TaTiCN (Imm2)

This crystal was modelled from TaMoCN (Imm2) by replacing Mo by Ti.

Structure relaxed by r2SCAN in our DFT code. Relaxed separately: PBEsol (our DFT code).

Computing times, on virtual CPUs of a shared AMD EPYC server
Method | k-points | One run
r2SCAN (our DFT code) | 14×14×14 | 79 s on 1 CPU
PBEsol (our DFT code) | 14×14×14 | 49 s on 1 CPU
r2SCAN+rVV10 (VASP) | 14×14×14 | not given
HSE06 (our DFT code) | 11×11×11 | 58 s on 4 CPUs
One run is the wall time to compute the 4-atom cell from scratch, at fixed geometry with those k-points, plus any analysis of its bands, orbitals and charges, which differs between methods.

The formation energy's elemental references include diamond-cubic C. The plasma energy is the unscreened one, from the bands' slopes on the Fermi surface, which was sampled on a fine grid of its own, and not on the k-mesh. It is not the plasmon's energy, which is shifted by transitions between bands. Among metals that have been measured, Drude fits to optical data mostly come within 10% of such values for simple and noble metals. They are up to about 40% lower for transition metals and their compounds, and lower still for strongly correlated ones. The mean over directions is a root mean square. Spin-orbit coupling can matter with Ta: in tests on metals with 5d elements, it lowered the plasma energy by 5% typically and 17% at most. The resistivity is only the part that phonons cause in a perfect, ordered crystal, by the Boltzmann equation with harmonic phonons and no thermal expansion. In tests, half of 74 compounds measured 1.1 to 2 times r2SCAN's value, or 1.2 to 2.1 times PBEsol's, in part from their defects. A quarter measured more, carbides often several times as much, and a few about a third less than was computed. Spin-orbit coupling is left out, and can matter with Ta: in tests with Ta, W, Re, Ir and Pt, leaving it out put the resistivity 4 to 36% low. With a mean free path under about 3 nm a real metal's resistivity begins to saturate. That is left out, and may be why PBEsol puts titanium's and vanadium's about 25% high. Vanadium's is 60% high in r2SCAN, which makes its coupling too strong. The mean over directions is the inverse of the mean conductivity, and is near a polycrystal's value.

Orthorhombic, Imm2 (No. 44), with a = 2.843 Å, b = 2.898 Å, c = 10.380 Å
C 2b (0, 1/2, 0.1641)
N 2a (0, 0, 0.4139)
Ti 2b (1/2, 0, 0.2506)
Ta 2a (0, 0, 0.0085)

Property | Method and value
Formation energy (eV/atom) | r2SCAN gives −0.826, PBEsol gives −0.797
Volume per atom (Å³) | r2SCAN gives 10.69, PBEsol gives 10.49
Resistivity from phonons at 300 K (mean over directions), in μΩ cm | r2SCAN gives 125.1, PBEsol gives 82.8
Drude plasma energy (mean over directions), in eV | r2SCAN gives 2.60, PBEsol gives 3.23

It has no band gap in r2SCAN, and the states at the Fermi level are mainly Ti d and Ta d. It has none in HSE06 either.

At 0 K, r2SCAN finds no imaginary vibration in a supercell of 500 atoms.